Relaxed structures: Mg2Hg6S5Se3

In Mg2Hg6S5Se3, every Mg atom was replaced by Be, Ca or Cd. Each began in the structure of Mg2Hg6S5Se3, and the atoms and the lattice relaxed within its symmetry.

Mg2Hg6S5Se3 (P3m1), relaxed in vdW-DF2 (VASP):
{"group": "P3m1", "cell": {"a": 4.373, "c": 28.644}, "sites": [["Hg", "1a", 0, 0, 0.011], ["Hg", "1a", 0, 0, 0.4873], ["Hg", "1b", "1/3", "2/3", 0.7486], ["Hg", "1c", "2/3", "1/3", 0.2545], ["Hg", "1c", "2/3", "1/3", 0.6236], ["Hg", "1c", "2/3", "1/3", 0.8742], ["Mg", "1b", "1/3", "2/3", 0.1351], ["Mg", "1b", "1/3", "2/3", 0.3688], ["S", "1b", "1/3", "2/3", 0.2215], ["S", "1b", "1/3", "2/3", 0.4553], ["S", "1b", "1/3", "2/3", 0.842], ["S", "1c", "2/3", "1/3", 0.3479], ["S", "1c", "2/3", "1/3", 0.7164], ["Se", "1a", 0, 0, 0.1084], ["Se", "1a", 0, 0, 0.5845], ["Se", "1c", "2/3", "1/3", 0.9714]]}

Be2Hg6S5Se3 (P3m1), unstable to distortion according to a learned potential, relaxed in PBEsol (VASP):
{"group": "P3m1", "cell": {"a": 4.025, "c": 27.008}, "sites": [["Be", "1b", "1/3", "2/3", 0.1411], ["Be", "1b", "1/3", "2/3", 0.3671], ["Hg", "1a", 0, 0, 0.0224], ["Hg", "1a", 0, 0, 0.4797], ["Hg", "1b", "1/3", "2/3", 0.7505], ["Hg", "1c", "2/3", "1/3", 0.2548], ["Hg", "1c", "2/3", "1/3", 0.6209], ["Hg", "1c", "2/3", "1/3", 0.8807], ["S", "1b", "1/3", "2/3", 0.2168], ["S", "1b", "1/3", "2/3", 0.4426], ["S", "1b", "1/3", "2/3", 0.8429], ["S", "1c", "2/3", "1/3", 0.3474], ["S", "1c", "2/3", "1/3", 0.7124], ["Se", "1a", 0, 0, 0.1185], ["Se", "1a", 0, 0, 0.5758], ["Se", "1c", "2/3", "1/3", 0.9769]]}

Be2Hg6S5Se3 (P3m1), unstable to distortion according to a learned potential, relaxed in vdW-DF2 (VASP):
{"group": "P3m1", "cell": {"a": 4.199, "c": 28.468}, "sites": [["Be", "1b", "1/3", "2/3", 0.1438], ["Be", "1b", "1/3", "2/3", 0.3681], ["Hg", "1a", 0, 0, 0.0247], ["Hg", "1a", 0, 0, 0.4788], ["Hg", "1b", "1/3", "2/3", 0.7508], ["Hg", "1c", "2/3", "1/3", 0.2556], ["Hg", "1c", "2/3", "1/3", 0.6203], ["Hg", "1c", "2/3", "1/3", 0.8818], ["S", "1b", "1/3", "2/3", 0.2153], ["S", "1b", "1/3", "2/3", 0.4391], ["S", "1b", "1/3", "2/3", 0.8424], ["S", "1c", "2/3", "1/3", 0.347], ["S", "1c", "2/3", "1/3", 0.7112], ["Se", "1a", 0, 0, 0.1202], ["Se", "1a", 0, 0, 0.5739], ["Se", "1c", "2/3", "1/3", 0.9774]]}

Ca2Hg6S5Se3 (P3m1), relaxed in PBEsol (VASP):
{"group": "P3m1", "cell": {"a": 4.294, "c": 27.986}, "sites": [["Ca", "1b", "1/3", "2/3", 0.1301], ["Ca", "1b", "1/3", "2/3", 0.3773], ["Hg", "1a", 0, 0, 0.5009], ["Hg", "1a", 0, 0, 0.9939], ["Hg", "1b", "1/3", "2/3", 0.747], ["Hg", "1c", "2/3", "1/3", 0.2544], ["Hg", "1c", "2/3", "1/3", 0.6291], ["Hg", "1c", "2/3", "1/3", 0.8654], ["S", "1b", "1/3", "2/3", 0.2275], ["S", "1b", "1/3", "2/3", 0.4748], ["S", "1b", "1/3", "2/3", 0.8389], ["S", "1c", "2/3", "1/3", 0.3452], ["S", "1c", "2/3", "1/3", 0.7204], ["Se", "1a", 0, 0, 0.0886], ["Se", "1a", 0, 0, 0.5963], ["Se", "1c", "2/3", "1/3", 0.9608]]}

Ca2Hg6S5Se3 (P3m1), relaxed in vdW-DF2 (VASP):
{"group": "P3m1", "cell": {"a": 4.516, "c": 29.045}, "sites": [["Ca", "1b", "1/3", "2/3", 0.1314], ["Ca", "1b", "1/3", "2/3", 0.3732], ["Hg", "1a", 0, 0, 0.4964], ["Hg", "1a", 0, 0, 0.9986], ["Hg", "1b", "1/3", "2/3", 0.7469], ["Hg", "1c", "2/3", "1/3", 0.2554], ["Hg", "1c", "2/3", "1/3", 0.6266], ["Hg", "1c", "2/3", "1/3", 0.8675], ["S", "1b", "1/3", "2/3", 0.2269], ["S", "1b", "1/3", "2/3", 0.4687], ["S", "1b", "1/3", "2/3", 0.8399], ["S", "1c", "2/3", "1/3", 0.3472], ["S", "1c", "2/3", "1/3", 0.7193], ["Se", "1a", 0, 0, 0.0952], ["Se", "1a", 0, 0, 0.593], ["Se", "1c", "2/3", "1/3", 0.9642]]}

Cd2Hg6S5Se3 (P3m1), relaxed in r2SCAN (VASP):
{"group": "P3m1", "cell": {"a": 4.258, "c": 27.794}, "sites": [["Cd", "1b", "1/3", "2/3", 0.1323], ["Cd", "1b", "1/3", "2/3", 0.3733], ["Hg", "1a", 0, 0, 0.0024], ["Hg", "1a", 0, 0, 0.4942], ["Hg", "1b", "1/3", "2/3", 0.7479], ["Hg", "1c", "2/3", "1/3", 0.2533], ["Hg", "1c", "2/3", "1/3", 0.6266], ["Hg", "1c", "2/3", "1/3", 0.8699], ["S", "1b", "1/3", "2/3", 0.224], ["S", "1b", "1/3", "2/3", 0.4654], ["S", "1b", "1/3", "2/3", 0.8408], ["S", "1c", "2/3", "1/3", 0.3461], ["S", "1c", "2/3", "1/3", 0.7188], ["Se", "1a", 0, 0, 0.0983], ["Se", "1a", 0, 0, 0.5907], ["Se", "1c", "2/3", "1/3", 0.9664]]}

Cd2Hg6S5Se3 (P3m1), relaxed in PBEsol (VASP):
{"group": "P3m1", "cell": {"a": 4.223, "c": 27.574}, "sites": [["Cd", "1b", "1/3", "2/3", 0.1325], ["Cd", "1b", "1/3", "2/3", 0.3734], ["Hg", "1a", 0, 0, 0.0024], ["Hg", "1a", 0, 0, 0.4941], ["Hg", "1b", "1/3", "2/3", 0.7479], ["Hg", "1c", "2/3", "1/3", 0.2533], ["Hg", "1c", "2/3", "1/3", 0.6267], ["Hg", "1c", "2/3", "1/3", 0.8698], ["S", "1b", "1/3", "2/3", 0.2241], ["S", "1b", "1/3", "2/3", 0.4655], ["S", "1b", "1/3", "2/3", 0.8408], ["S", "1c", "2/3", "1/3", 0.3461], ["S", "1c", "2/3", "1/3", 0.7188], ["Se", "1a", 0, 0, 0.0982], ["Se", "1a", 0, 0, 0.5907], ["Se", "1c", "2/3", "1/3", 0.9663]]}

Cd2Hg6S5Se3 (P3m1), relaxed in vdW-DF2 (VASP):
{"group": "P3m1", "cell": {"a": 4.436, "c": 29.016}, "sites": [["Cd", "1b", "1/3", "2/3", 0.133], ["Cd", "1b", "1/3", "2/3", 0.3729], ["Hg", "1a", 0, 0, 0.0036], ["Hg", "1a", 0, 0, 0.4933], ["Hg", "1b", "1/3", "2/3", 0.7479], ["Hg", "1c", "2/3", "1/3", 0.2538], ["Hg", "1c", "2/3", "1/3", 0.6261], ["Hg", "1c", "2/3", "1/3", 0.8704], ["S", "1b", "1/3", "2/3", 0.2237], ["S", "1b", "1/3", "2/3", 0.4638], ["S", "1b", "1/3", "2/3", 0.8407], ["S", "1c", "2/3", "1/3", 0.3465], ["S", "1c", "2/3", "1/3", 0.7183], ["Se", "1a", 0, 0, 0.0998], ["Se", "1a", 0, 0, 0.5898], ["Se", "1c", "2/3", "1/3", 0.9669]]}

Cd2Hg6S5Se3 (P3m1), held on the lattice of Mg2Hg6S5Se3, relaxed in r2SCAN (VASP):
{"group": "P3m1", "cell": {"a": 4.225, "c": 27.444}, "sites": [["Cd", "1b", "1/3", "2/3", 0.1324], ["Cd", "1b", "1/3", "2/3", 0.3731], ["Hg", "1a", 0, 0, 0.0023], ["Hg", "1a", 0, 0, 0.4938], ["Hg", "1b", "1/3", "2/3", 0.7476], ["Hg", "1c", "2/3", "1/3", 0.2532], ["Hg", "1c", "2/3", "1/3", 0.6264], ["Hg", "1c", "2/3", "1/3", 0.8696], ["S", "1b", "1/3", "2/3", 0.2244], ["S", "1b", "1/3", "2/3", 0.4656], ["S", "1b", "1/3", "2/3", 0.841], ["S", "1c", "2/3", "1/3", 0.3464], ["S", "1c", "2/3", "1/3", 0.719], ["Se", "1a", 0, 0, 0.0985], ["Se", "1a", 0, 0, 0.5907], ["Se", "1c", "2/3", "1/3", 0.9664]]}

Cd2Hg6S5Se3 (P3m1), held on the lattice of Mg2Hg6S5Se3, relaxed in PBEsol (VASP):
{"group": "P3m1", "cell": {"a": 4.204, "c": 27.204}, "sites": [["Cd", "1b", "1/3", "2/3", 0.1325], ["Cd", "1b", "1/3", "2/3", 0.373], ["Hg", "1a", 0, 0, 0.0022], ["Hg", "1a", 0, 0, 0.4936], ["Hg", "1b", "1/3", "2/3", 0.7475], ["Hg", "1c", "2/3", "1/3", 0.2531], ["Hg", "1c", "2/3", "1/3", 0.6264], ["Hg", "1c", "2/3", "1/3", 0.8694], ["S", "1b", "1/3", "2/3", 0.2246], ["S", "1b", "1/3", "2/3", 0.4657], ["S", "1b", "1/3", "2/3", 0.8411], ["S", "1c", "2/3", "1/3", 0.3465], ["S", "1c", "2/3", "1/3", 0.7192], ["Se", "1a", 0, 0, 0.0986], ["Se", "1a", 0, 0, 0.5907], ["Se", "1c", "2/3", "1/3", 0.9664]]}

Cd2Hg6S5Se3 (P3m1), held on the lattice of Mg2Hg6S5Se3, relaxed in vdW-DF2 (VASP):
{"group": "P3m1", "cell": {"a": 4.373, "c": 28.644}, "sites": [["Cd", "1b", "1/3", "2/3", 0.1332], ["Cd", "1b", "1/3", "2/3", 0.3728], ["Hg", "1a", 0, 0, 0.0038], ["Hg", "1a", 0, 0, 0.4931], ["Hg", "1b", "1/3", "2/3", 0.7479], ["Hg", "1c", "2/3", "1/3", 0.2539], ["Hg", "1c", "2/3", "1/3", 0.6262], ["Hg", "1c", "2/3", "1/3", 0.8703], ["S", "1b", "1/3", "2/3", 0.224], ["S", "1b", "1/3", "2/3", 0.4638], ["S", "1b", "1/3", "2/3", 0.8406], ["S", "1c", "2/3", "1/3", 0.3466], ["S", "1c", "2/3", "1/3", 0.7183], ["Se", "1a", 0, 0, 0.0998], ["Se", "1a", 0, 0, 0.5895], ["Se", "1c", "2/3", "1/3", 0.9666]]}
